Tetragonal Ta2Cu3 from first principles

This crystal was built from Nb2Cu3 (I4/mmm; itself made from Ti2Cu3 by substitution) by replacing Nb by Ta.

Method
VASP relaxed the cell in r2SCAN, with PBE PAW potentials (Cu, Ta_pv), a 500 eV cutoff, Gaussian smearing of 0.1 eV. A copy was also relaxed with the machine-learned potential PET-OMat-S.

Computing times, on virtual CPUs of a shared AMD EPYC server
Method | k-points | One run
r2SCAN (VASP) | 12×12×12 | 3 min on 6 CPUs
revTPSS (VASP) | 12×12×12 | 15 min on 2 CPUs
v2-sregTM (VASP) | 12×12×12 | 9 min on 2 CPUs
RPA@PBEsol (VASP) | n/a | 3.1 h on 16 CPUs
PET-OMat-S | n/a | under 1 s on 1 CPU
One run is the wall time to compute the 5-atom cell from scratch, at fixed geometry with those k-points, plus any analysis of its bands, orbitals and charges, which differs between methods. The RPA's time for a cell covers about twenty starts of its program, on the primitive cell and several k-meshes, which count as one run.

The cell's proportions changed by 44% as it relaxed. The density of states is a broadened average over interpolated bands, and can be 20% or more from the value at the Fermi level itself.

Structure
data_Ta2Cu3
_symmetry_space_group_name_H-M 'I4/mmm'
_symmetry_Int_Tables_number 139
_cell_length_a 2.773
_cell_length_b 2.773
_cell_length_c 18.448
_cell_angle_alpha 90
_cell_angle_beta 90
_cell_angle_gamma 90
loop_
_atom_site_label
_atom_site_fract_x
_atom_site_fract_y
_atom_site_fract_z
Cu1 0 0 0.2083
Cu2 0 0 0
Ta1 0 0 0.3958

Properties
Property | Method and value
Formation energy (eV/atom) | r2SCAN gives 0.131, PET-OMat-S gives 0.107
Volume per atom (Å³) | r2SCAN gives 14.18, PET-OMat-S gives 14.41
Bulk modulus (GPa) | PET-OMat-S gives 164
Density of states at E_F (states/eV per atom) | r2SCAN gives 0.81

It has no band gap in r2SCAN, and the states at the Fermi level are mainly Ta d and Cu d.

Stability
At 0 K, PET-OMat-S finds no imaginary vibration in a supercell of 80 atoms. In r2SCAN it is unstable against its elements. The RPA's numerical error is about 5 meV per atom in a crystal with a clear gap and 15 in one without (40 in a magnetic metal), or at times three times that, so it doesn't resolve smaller differences. In RPA@PBEsol (VASP), at the r2SCAN geometry and so with some strain energy, this crystal's formation energy from the elements is 0.111 eV/atom.